Relaxed structures: Mo2Sn3S10

A uniaxial stress strained Mo2Sn3S10 along [010]. Positive strain is tensile. Indices refer to the conventional cell of the ordered crystal (C2/m). The atoms and the rest of the lattice relaxed, so that the only stress is the imposed one.

Mo2Sn3S10 (C2/m), -2.4% uniaxial strain along [010], relaxed in rev-vdW-DF2 (Quantum ESPRESSO):
{"group": "C2/m", "cell": {"a": 22.212, "b": 3.395, "c": 8.579, "beta": 102.06}, "sites": [["Mo", "4i", 0.2121, 0, 0.0691], ["S", "4i", 0.0125, 0.5, 0.7244], ["S", "4i", 0.0971, 0, 0.071], ["S", "4i", 0.1192, 0, 0.52], ["S", "4i", 0.1772, 0.5, 0.8696], ["S", "4i", 0.2218, 0.5, 0.2868], ["Sn", "2c", 0, 0, 0.5], ["Sn", "4i", 0.1062, 0.5, 0.2944]]}

Mo2Sn3S10 (C2/m), -1.2% uniaxial strain along [010], relaxed in rev-vdW-DF2 (Quantum ESPRESSO):
{"group": "C2/m", "cell": {"a": 22.212, "b": 3.436, "c": 8.495, "beta": 102.45}, "sites": [["Mo", "4i", 0.2121, 0, 0.0692], ["S", "4i", 0.0125, 0.5, 0.7255], ["S", "4i", 0.0971, 0, 0.0713], ["S", "4i", 0.1193, 0, 0.5219], ["S", "4i", 0.1771, 0.5, 0.8695], ["S", "4i", 0.222, 0.5, 0.2883], ["Sn", "2c", 0, 0, 0.5], ["Sn", "4i", 0.1063, 0.5, 0.2948]]}

Mo2Sn3S10 (C2/m), +1.2% uniaxial strain along [010], relaxed in rev-vdW-DF2 (Quantum ESPRESSO):
{"group": "C2/m", "cell": {"a": 22.191, "b": 3.52, "c": 8.357, "beta": 103.07}, "sites": [["Mo", "4i", 0.2119, 0, 0.0686], ["S", "4i", 0.0127, 0.5, 0.7271], ["S", "4i", 0.0969, 0, 0.0715], ["S", "4i", 0.1194, 0, 0.524], ["S", "4i", 0.1771, 0.5, 0.8691], ["S", "4i", 0.2223, 0.5, 0.2901], ["Sn", "2c", 0, 0, 0.5], ["Sn", "4i", 0.1063, 0.5, 0.2946]]}

Mo2Sn3S10 (C2/m), +2.4% uniaxial strain along [010], relaxed in rev-vdW-DF2 (Quantum ESPRESSO):
{"group": "C2/m", "cell": {"a": 22.168, "b": 3.562, "c": 8.303, "beta": 103.26}, "sites": [["Mo", "4i", 0.2118, 0, 0.068], ["S", "4i", 0.0128, 0.5, 0.7275], ["S", "4i", 0.0969, 0, 0.0713], ["S", "4i", 0.1194, 0, 0.5242], ["S", "4i", 0.1772, 0.5, 0.8689], ["S", "4i", 0.2223, 0.5, 0.2903], ["Sn", "2c", 0, 0, 0.5], ["Sn", "4i", 0.1063, 0.5, 0.2942]]}

Mo2Sn3S10 (C2/m), +2.4% uniaxial strain along [010], other dimensions held, relaxed in rev-vdW-DF2 (Quantum ESPRESSO):
{"group": "C2/m", "cell": {"a": 22.195, "b": 3.562, "c": 8.424, "beta": 102.81}, "sites": [["Mo", "4i", 0.2117, 0, 0.0673], ["S", "4i", 0.0128, 0.5, 0.7244], ["S", "4i", 0.0968, 0, 0.0728], ["S", "4i", 0.1192, 0, 0.5199], ["S", "4i", 0.1775, 0.5, 0.8712], ["S", "4i", 0.2218, 0.5, 0.2859], ["Sn", "2c", 0, 0, 0.5], ["Sn", "4i", 0.1059, 0.5, 0.293]]}
